LiK2BiBr6 (R3)

This crystal was derived from LiAg2BiCl6 (R3) by replacing Ag by K, then replacing Cl by Br.

The geometry is from PBEsol (our DFT code, 420 eV cutoff) under symmetry constraints. Values from the hybrid HISS (our DFT code) and the machine-learned potential PET-MAD-S 1.6 follow a separate relaxation.

Computing times, on virtual CPUs of a shared AMD EPYC server
Method | k-points | One run
PBEsol (our DFT code) | 5×5×5 | 41 s on 1 CPU
r2SCAN (our DFT code) | 5×5×5 | 49 s on 1 CPU
HISS (our DFT code) | 2×2×2 | 48 s on 1 CPU
PET-MAD-S 1.6 | n/a | under 1 s on 1 CPU
One run is the wall time to compute the 10-atom cell from scratch, at fixed geometry with those k-points, plus any analysis of its bands, orbitals and charges, which differs between methods. Semilocal runs correct the energies, forces and stresses of HISS (our DFT code) for a coarse k-mesh, and a single run's time leaves them out.

Spin-orbit coupling is left out of the properties listed below, though the crystal holds Bi. The formation energy's elemental references include the Br2 molecule. HISS is a doubly range-separated hybrid on PBE, with exact exchange only at middle range.

The crystal is trigonal, R3 (No. 146, hexagonal axes), with a = 7.694 Å, c = 18.767 Å. Its sites are Li 3a (0, 0, 0.0019); Br 9b (0.2524, 0.3343, 0.0745), 9b (0.4244, 0.0122, 0.2466); K 3a (0, 0, 0.7753), 3a (0, 0, 0.2699); Bi 3a (0, 0, 0.4978).

Property | Method and value
Band gap (eV) | PBEsol gives 3.12, HISS gives 4.33
Formation energy (eV/atom) | PBEsol gives −1.436, PET-MAD-S 1.6 gives −1.604
Volume per atom (Å³) | PBEsol gives 32.07, HISS gives 33.01, PET-MAD-S 1.6 gives 32.65
Mean static permittivity | PBEsol gives 15.0
Bulk modulus (GPa) | PBEsol gives 17, HISS gives 15
Harmonic-mean electron mass (m_e) | PBEsol gives 0.739, HISS gives 0.699

In PBEsol the gap is indirect; the valence edge is mainly Br p. The hybrid HSE06 in our DFT code has no result, as its relaxation didn't settle in 14 steps. The hybrid HSE06 in the program VASP has no result, as its relaxation didn't settle in 14 steps.

At 0 K, PBEsol finds no imaginary vibration at the zone centre, though PET-MAD-S 1.6 finds a vibration that is very soft or unstable.